Relaxed structures: BN

Films of BN with (110) faces were cut to different thicknesses. Each has the bulk's composition, and bare surfaces. The in-plane lattice was held at the bulk's, and all atoms relaxed.

The (110) surface of BN (F-43m), 6.4 Å film, relaxed in PBEsol (Quantum ESPRESSO):
10
Lattice="2.5508 0 0 0 3.6074 0 0 0 18.0975" pbc="T T F"
N 0 2.627 6.497
B 1.275 1.963 6.712
N 1.275 0.858 7.746
B 0 3.587 7.724
B 1.275 1.788 9.049
N 0 2.687 9.049
N 1.275 0.858 10.351
B 0 3.587 10.373
B 1.275 1.963 11.385
N 0 2.627 11.6

The (110) surface of BN (F-43m), 8.9 Å film, relaxed in PBEsol (Quantum ESPRESSO):
14
Lattice="2.5508 0 0 0 3.6074 0 0 0 20.6463" pbc="T T F"
N 0 2.634 6.499
B 1.275 1.97 6.713
N 1.275 0.866 7.743
B 0 3.597 7.719
N 0 2.691 9.048
B 1.275 1.792 9.059
N 1.275 0.88 10.323
B 0 3.585 10.323
B 1.275 1.792 11.588
N 0 2.691 11.598
N 1.275 0.866 12.903
B 0 3.597 12.928
B 1.275 1.97 13.933
N 0 2.634 14.147
